YSn3N4 (P63/mmc)

This crystal was derived from YHf3N4 (P63/mmc) by replacing Hf by Sn.

How was it computed?
The geometry is from r2SCAN (our DFT code, 500 eV cutoff) under symmetry constraints. Values from the hybrid HSE06 (our DFT code) and PBEsol (our DFT code) follow a separate relaxation.

Computing times, on virtual CPUs of a shared AMD EPYC server
Method | k-points | One run
r2SCAN (our DFT code) | 13×13×2 | 86 s on 1 CPU
PBEsol (our DFT code) | 13×13×2 | 63 s on 1 CPU
r2SCAN+SOC (our DFT code) | 13×13×2 | 90 s on 2 CPUs
HSE06 (our DFT code) | 12×12×2 | 42 s on 12 CPUs
One run is the wall time to compute the 16-atom cell from scratch, at fixed geometry with those k-points, plus any analysis of its bands, orbitals and charges, which differs between methods.

An atom moved by 0.8 Å as the cell relaxed, so its bonds may not be those that it was built with. A machine-learned potential finds that this structure, once disturbed, distorts and gains at least 108 meV per atom. HSE06 tends to make a metal's bands too wide and its moments too large, so a GGA is often nearer to measurement. The density of states is a broadened average over interpolated bands, and can be 20% or more from the value at the Fermi level itself.

Where are the atoms?
{"space_group": "P63/mmc (No. 194)", "abc_angstrom": [3.284, 3.284, 24.924], "angles": [90, 90, 120], "sites": [["N", "4e", 0, 0, 0.192], ["N", "4f", 0.3333, 0.6667, 0.0957], ["Y", "2c", 0.3333, 0.6667, 0.25], ["Sn", "2a", 0, 0, 0], ["Sn", "4f", 0.6667, 0.3333, 0.1338]]}

What does the calculation predict?
Formation energy (eV/atom): r2SCAN gives −0.124, HSE06 gives 0.018, PBEsol gives −0.155
Volume per atom (Å³): r2SCAN gives 14.55, HSE06 gives 14.36, PBEsol gives 14.33
Density of states within 0.4 eV of E_F (states/eV per atom): r2SCAN gives 0.08, HSE06 gives 0.07, PBEsol gives 0.10
Highest phonon at Γ (cm⁻¹): HSE06 gives 635, PBEsol gives 590

It has no band gap in r2SCAN, and the states at the Fermi level are mainly Sn p and N p. It has none in HSE06 either. Local-orbital optB88-vdW in the program SIESTA disagrees on the formation energy, giving −0.319 eV/atom.

What is known of its stability?
At 0 K, r2SCAN finds a vibration that is very soft or unstable.